Relaxed structures: Ti4AlN3

Shear strain was applied to Ti4AlN3 between [1-100] and [11-20]. The strain is the decrease of the right angle between them, in hundredths of a radian. Only the atoms relaxed in the strained cells.

Ti4AlN3 (P63/mmc), relaxed in HISS (doubtful: the k-mesh, or the interpolation on it, may be too coarse):
{"group": "P6_3/mmc", "cell": {"a": 2.955, "c": 23.229}, "sites": [["Al", "2c", "1/3", "2/3", 0.25], ["N", "2a", 0, 0, 0], ["N", "4f", "1/3", "2/3", 0.6049], ["Ti", "4e", 0, 0, 0.1536], ["Ti", "4f", "1/3", "2/3", 0.0533]]}

Ti4AlN3 (P63/mmc), +1.8% shear strain between [1-100] and [11-20], relaxed in r2SCAN:
{"group": "P2_1/m", "cell": {"a": 2.958, "b": 23.394, "c": 2.981, "beta": 119.22}, "sites": [["Al", "2e", 0.3337, 0.75, 0.658], ["N", "2a", 0, 0, 0], ["N", "4f", 0.3331, 0.1052, 0.6686], ["Ti", "4f", 0.0002, 0.6543, 0.9972], ["Ti", "4f", 0.3338, 0.5538, 0.6672]]}

Ti4AlN3 (P63/mmc), +1.8% shear strain between [1-100] and [11-20], relaxed in PBEsol:
{"group": "P2_1/m", "cell": {"a": 2.941, "b": 23.245, "c": 2.964, "beta": 119.22}, "sites": [["Al", "2e", 0.3337, 0.75, 0.6574], ["N", "2a", 0, 0, 0], ["N", "4f", 0.3331, 0.1055, 0.6691], ["Ti", "4f", 0.0003, 0.6539, 0.9964], ["Ti", "4f", 0.3336, 0.5537, 0.6669]]}

Ti4AlN3 (P63/mmc), +1.8% shear strain between [1-100] and [11-20], relaxed in HSE06:
{"group": "P2_1/m", "cell": {"a": 2.943, "b": 23.26, "c": 2.966, "beta": 119.22}, "sites": [["Al", "2e", 0.3333, 0.75, 0.6567], ["N", "2a", 0, 0, 0], ["N", "4f", 0.3336, 0.1051, 0.6699], ["Ti", "4f", 0.0008, 0.154, 0.0048], ["Ti", "4f", 0.3342, 0.5538, 0.6664]]}

Ti4AlN3 (P63/mmc), +1.8% shear strain between [1-100] and [11-20], relaxed in HISS:
{"group": "P2_1/m", "cell": {"a": 2.932, "b": 23.23, "c": 2.955, "beta": 119.22}, "sites": [["Al", "2e", 0.3331, 0.75, 0.6562], ["N", "2a", 0, 0, 0], ["N", "4f", 0.3337, 0.1048, 0.6702], ["Ti", "4f", 0.0012, 0.154, 0.0052], ["Ti", "4f", 0.3344, 0.5538, 0.6662]]}

Ti4AlN3 (P63/mmc), +3.6% shear strain between [1-100] and [11-20], relaxed in r2SCAN:
{"group": "P2_1/m", "cell": {"a": 2.935, "b": 23.394, "c": 2.981, "beta": 118.44}, "sites": [["Al", "2e", 0.3345, 0.75, 0.6494], ["N", "2a", 0, 0, 0], ["N", "4f", 0.3328, 0.1053, 0.6712], ["Ti", "4f", 0.0005, 0.6543, 0.9937], ["Ti", "4f", 0.3344, 0.5538, 0.667]]}

Ti4AlN3 (P63/mmc), +3.6% shear strain between [1-100] and [11-20], relaxed in PBEsol:
{"group": "P2_1/m", "cell": {"a": 2.918, "b": 23.245, "c": 2.964, "beta": 118.44}, "sites": [["Al", "2e", 0.3345, 0.75, 0.6477], ["N", "2a", 0, 0, 0], ["N", "4f", 0.3329, 0.1055, 0.6723], ["Ti", "4f", 0.0005, 0.654, 0.9917], ["Ti", "4f", 0.3341, 0.5537, 0.6661]]}

Ti4AlN3 (P63/mmc), +3.6% shear strain between [1-100] and [11-20], relaxed in HSE06:
{"group": "P2_1/m", "cell": {"a": 2.919, "b": 23.26, "c": 2.966, "beta": 118.44}, "sites": [["Al", "2e", 0.3342, 0.75, 0.6497], ["N", "2a", 0, 0, 0], ["N", "4f", 0.3331, 0.1051, 0.6715], ["Ti", "4f", 0, 0.1542, 0.0068], ["Ti", "4f", 0.3341, 0.554, 0.6664]]}

Ti4AlN3 (P63/mmc), +3.6% shear strain between [1-100] and [11-20], relaxed in HISS:
{"group": "P2_1/m", "cell": {"a": 2.909, "b": 23.23, "c": 2.955, "beta": 118.44}, "sites": [["Al", "2e", 0.3341, 0.75, 0.6499], ["N", "2a", 0, 0, 0], ["N", "4f", 0.3332, 0.1048, 0.6714], ["Ti", "4f", 0.0004, 0.1541, 0.0064], ["Ti", "4f", 0.3344, 0.5539, 0.6664]]}

Ti4AlN3 (P63/mmc), +5.4% shear strain between [1-100] and [11-20], relaxed in r2SCAN:
{"group": "P2_1/m", "cell": {"a": 2.912, "b": 23.394, "c": 2.982, "beta": 117.66}, "sites": [["Al", "2e", 0.3361, 0.75, 0.6419], ["N", "2a", 0, 0, 0], ["N", "4f", 0.3321, 0.1053, 0.6728], ["Ti", "4f", 0.0014, 0.6544, 0.9912], ["Ti", "4f", 0.3351, 0.5539, 0.6668]]}

Ti4AlN3 (P63/mmc), +5.4% shear strain between [1-100] and [11-20], relaxed in PBEsol:
{"group": "P2_1/m", "cell": {"a": 2.895, "b": 23.245, "c": 2.965, "beta": 117.66}, "sites": [["Al", "2e", 0.3359, 0.75, 0.6392], ["N", "2a", 0, 0, 0], ["N", "4f", 0.3322, 0.1055, 0.6746], ["Ti", "4f", 0.0013, 0.654, 0.9882], ["Ti", "4f", 0.3347, 0.5538, 0.6654]]}

Ti4AlN3 (P63/mmc), +5.4% shear strain between [1-100] and [11-20], relaxed in HSE06:
{"group": "P2_1/m", "cell": {"a": 2.897, "b": 23.26, "c": 2.967, "beta": 117.66}, "sites": [["Al", "2e", 0.3394, 0.75, 0.6434], ["N", "2a", 0, 0, 0], ["N", "4f", 0.3297, 0.1053, 0.6727], ["Ti", "4f", 0.0055, 0.6541, 0.9922], ["Ti", "4f", 0.335, 0.554, 0.6661]]}
